Relaxed structures: Hf2Ti2AlN3

Biaxial strain was applied to Hf2Ti2AlN3 in the (0001) plane. Positive strain is tensile. Indices refer to the conventional cell of the ordered crystal (P63/mmc). The atoms and the rest of the lattice relaxed, so that the only stress is the imposed one.

Hf2Ti2AlN3 (P63/mmc), -2% biaxial strain in the (0001) plane, relaxed in r2SCAN (VASP):
{"group": "P6_3/mmc", "cell": {"a": 3.039, "c": 24.306}, "sites": [["Al", "2c", "1/3", "2/3", 0.25], ["Hf", "4f", "1/3", "2/3", 0.0572], ["N", "2a", 0, 0, 0], ["N", "4f", "1/3", "2/3", 0.6113], ["Ti", "4e", 0, 0, 0.1586]]}

Hf2Ti2AlN3 (P63/mmc), -2% biaxial strain in the (0001) plane, relaxed in PBE (VASP):
{"group": "P6_3/mmc", "cell": {"a": 3.053, "c": 24.394}, "sites": [["Al", "2c", "1/3", "2/3", 0.25], ["Hf", "4f", "1/3", "2/3", 0.0573], ["N", "2a", 0, 0, 0], ["N", "4f", "1/3", "2/3", 0.6119], ["Ti", "4e", 0, 0, 0.1585]]}

Hf2Ti2AlN3 (P63/mmc), -1% biaxial strain in the (0001) plane, relaxed in r2SCAN (VASP):
{"group": "P6_3/mmc", "cell": {"a": 3.07, "c": 24.144}, "sites": [["Al", "2c", "1/3", "2/3", 0.25], ["Hf", "4f", "1/3", "2/3", 0.0572], ["N", "2a", 0, 0, 0], ["N", "4f", "1/3", "2/3", 0.6109], ["Ti", "4e", 0, 0, 0.1585]]}

Hf2Ti2AlN3 (P63/mmc), -1% biaxial strain in the (0001) plane, relaxed in PBE (VASP):
{"group": "P6_3/mmc", "cell": {"a": 3.084, "c": 24.227}, "sites": [["Al", "2c", "1/3", "2/3", 0.25], ["Hf", "4f", "1/3", "2/3", 0.0573], ["N", "2a", 0, 0, 0], ["N", "4f", "1/3", "2/3", 0.6116], ["Ti", "4e", 0, 0, 0.1584]]}

Hf2Ti2AlN3 (P63/mmc), +1% biaxial strain in the (0001) plane, relaxed in r2SCAN (VASP):
{"group": "P6_3/mmc", "cell": {"a": 3.132, "c": 23.813}, "sites": [["Al", "2c", "1/3", "2/3", 0.25], ["Hf", "4f", "1/3", "2/3", 0.0573], ["N", "2a", 0, 0, 0], ["N", "4f", "1/3", "2/3", 0.6102], ["Ti", "4e", 0, 0, 0.1583]]}

Hf2Ti2AlN3 (P63/mmc), +1% biaxial strain in the (0001) plane, relaxed in PBE (VASP):
{"group": "P6_3/mmc", "cell": {"a": 3.146, "c": 23.891}, "sites": [["Al", "2c", "1/3", "2/3", 0.25], ["Hf", "4f", "1/3", "2/3", 0.0573], ["N", "2a", 0, 0, 0], ["N", "4f", "1/3", "2/3", 0.6109], ["Ti", "4e", 0, 0, 0.1581]]}

Hf2Ti2AlN3 (P63/mmc), +2% biaxial strain in the (0001) plane, relaxed in r2SCAN (VASP):
{"group": "P6_3/mmc", "cell": {"a": 3.163, "c": 23.656}, "sites": [["Al", "2c", "1/3", "2/3", 0.25], ["Hf", "4f", "1/3", "2/3", 0.0574], ["N", "2a", 0, 0, 0], ["N", "4f", "1/3", "2/3", 0.6098], ["Ti", "4e", 0, 0, 0.1582]]}

Hf2Ti2AlN3 (P63/mmc), +2% biaxial strain in the (0001) plane, relaxed in PBE (VASP):
{"group": "P6_3/mmc", "cell": {"a": 3.177, "c": 23.729}, "sites": [["Al", "2c", "1/3", "2/3", 0.25], ["Hf", "4f", "1/3", "2/3", 0.0574], ["N", "2a", 0, 0, 0], ["N", "4f", "1/3", "2/3", 0.6105], ["Ti", "4e", 0, 0, 0.1579]]}

Hf2Ti2AlN3 (P63/mmc), +2% biaxial strain in the (0001) plane, other dimensions held, relaxed in r2SCAN (VASP):
{"group": "P6_3/mmc", "cell": {"a": 3.163, "c": 23.979}, "sites": [["Al", "2c", "1/3", "2/3", 0.25], ["Hf", "4f", "1/3", "2/3", 0.0571], ["N", "2a", 0, 0, 0], ["N", "4f", "1/3", "2/3", 0.6093], ["Ti", "4e", 0, 0, 0.1575]]}

Hf2Ti2AlN3 (P63/mmc), +2% biaxial strain in the (0001) plane, other dimensions held, relaxed in PBE (VASP):
{"group": "P6_3/mmc", "cell": {"a": 3.177, "c": 24.061}, "sites": [["Al", "2c", "1/3", "2/3", 0.25], ["Hf", "4f", "1/3", "2/3", 0.0571], ["N", "2a", 0, 0, 0], ["N", "4f", "1/3", "2/3", 0.6101], ["Ti", "4e", 0, 0, 0.1572]]}
